Relaxed structures: YSc2InN4

The amount of Mg in strained YSc2InN4 was varied, by putting it in place of one Sc atom (site 1 of 2) in cells of 32 and 16 atoms. In each cell the atoms and the lattice normal to the strained plane relaxed.

YSc2InN4 (R3m), under -2.4% of biaxial strain in the (0001) plane, relaxed in PBEsol (Quantum ESPRESSO):
{"group": "R3m", "cell": {"a": 3.203, "c": 31.996}, "sites": [["In", "3a", 0, 0, 0.2478], ["N", "3a", 0, 0, 0.1257], ["N", "3a", 0, 0, 0.379], ["N", "3a", 0, 0, 0.6231], ["N", "3a", 0, 0, 0.8712], ["Sc", "3a", 0, 0, 0.4998], ["Sc", "3a", 0, 0, 0.7529], ["Y", "3a", 0, 0, 0.0006]]}

YSc2InN4 (R3m), under -2.4% of biaxial strain in the (0001) plane, relaxed in r2SCAN+rVV10 (VASP):
{"group": "R3m", "cell": {"a": 3.203, "c": 32.291}, "sites": [["In", "3a", 0, 0, 0.2478], ["N", "3a", 0, 0, 0.1258], ["N", "3a", 0, 0, 0.3788], ["N", "3a", 0, 0, 0.623], ["N", "3a", 0, 0, 0.8716], ["Sc", "3a", 0, 0, 0.4998], ["Sc", "3a", 0, 0, 0.7527], ["Y", "3a", 0, 0, 0.0005]]}

Mg substituting for Sc (site 1 of 2) in YSc2InN4 (R3m), under -2.4% of biaxial strain in the (0001) plane, 12.5% Mg, relaxed in PBEsol (Quantum ESPRESSO):
{"group": "R3m", "cell": {"a": 6.406, "c": 31.977}, "sites": [["In", "3a", 0, 0, 0.7475], ["In", "9b", 0.0025, 0.5012, 0.7471], ["Mg", "3a", 0, 0, 0.9988], ["N", "3a", 0, 0, 0.1237], ["N", "3a", 0, 0, 0.3708], ["N", "3a", 0, 0, 0.626], ["N", "3a", 0, 0, 0.8795], ["N", "9b", 0.0006, 0.5003, 0.1232], ["N", "9b", 0.0013, 0.5006, 0.3718], ["N", "9b", 0.1673, 0.3346, 0.2122], ["N", "9b", 0.1695, 0.339, 0.9582], ["Sc", "3a", 0, 0, 0.2532], ["Sc", "9b", 0.0004, 0.5002, 0.9999], ["Sc", "9b", 0.1677, 0.3355, 0.5868], ["Y", "3a", 0, 0, 0.5007], ["Y", "9b", 0, 0.5, 0.5006]]}

Mg substituting for Sc (site 1 of 2) in YSc2InN4 (R3m), under -2.4% of biaxial strain in the (0001) plane, 12.5% Mg, relaxed in r2SCAN+rVV10 (VASP):
{"group": "R3m", "cell": {"a": 6.406, "c": 32.266}, "sites": [["In", "3a", 0, 0, 0.7474], ["In", "9b", 0.0025, 0.5012, 0.7471], ["Mg", "3a", 0, 0, 0.9991], ["N", "3a", 0, 0, 0.1235], ["N", "3a", 0, 0, 0.3713], ["N", "3a", 0, 0, 0.6261], ["N", "3a", 0, 0, 0.8793], ["N", "9b", 0.0002, 0.5001, 0.372], ["N", "9b", 0.0005, 0.5002, 0.123], ["N", "9b", 0.1672, 0.3344, 0.2121], ["N", "9b", 0.1688, 0.3377, 0.9585], ["Sc", "3a", 0, 0, 0.2531], ["Sc", "9b", 0.0004, 0.5002, 0.9999], ["Sc", "9b", 0.1678, 0.3355, 0.5867], ["Y", "3a", 0, 0, 0.5005], ["Y", "9b", 0, 0.5, 0.5005]]}

Mg substituting for Sc (site 1 of 2) in YSc2InN4 (R3m), under -2.4% of biaxial strain in the (0001) plane, 25% Mg, relaxed in PBEsol (Quantum ESPRESSO) (doubtful):
16
Lattice="1.6016 -2.774 0 1.6016 2.774 0 -1.6016 -0.9247 21.3445" pbc="T T T"
Y 0 0 0.001
N 1.602 -0.925 1.485
Sc 1.602 0.925 2.754
N 0 0 4.039
Sc 1.602 -0.925 5.331
N 1.602 0.925 6.553
In 0 0 7.945
N 1.602 -0.925 9.276
Y 0 -1.849 10.728
N 0 0 12.114
Sc 1.602 -0.925 13.495
N 0 -1.849 14.624
Mg 0 0 15.932
N 1.602 -0.925 17.274
In 0 -1.849 18.554
N 0 0 19.98

Mg substituting for Sc (site 1 of 2) in YSc2InN4 (R3m), under -2.4% of biaxial strain in the (0001) plane, 25% Mg, relaxed in r2SCAN+rVV10 (VASP):
16
Lattice="1.6016 -2.774 0 1.6016 2.774 0 -1.6016 -0.9247 21.5007" pbc="T T T"
N 1.602 -0.925 1.479
Sc 1.602 0.925 2.764
N 0 0 4.065
Sc 1.602 -0.925 5.369
N 1.602 0.925 6.615
In 0 0 8.008
N 1.602 -0.925 9.348
Y 0 -1.849 10.812
N 0 0 12.215
Sc 1.602 -0.925 13.607
N 0 -1.849 14.762
Mg 0 0 16.057
N 1.602 -0.925 17.387
In 0 -1.849 18.677
N 0 0 20.104
Y 1.602 -0.925 21.488
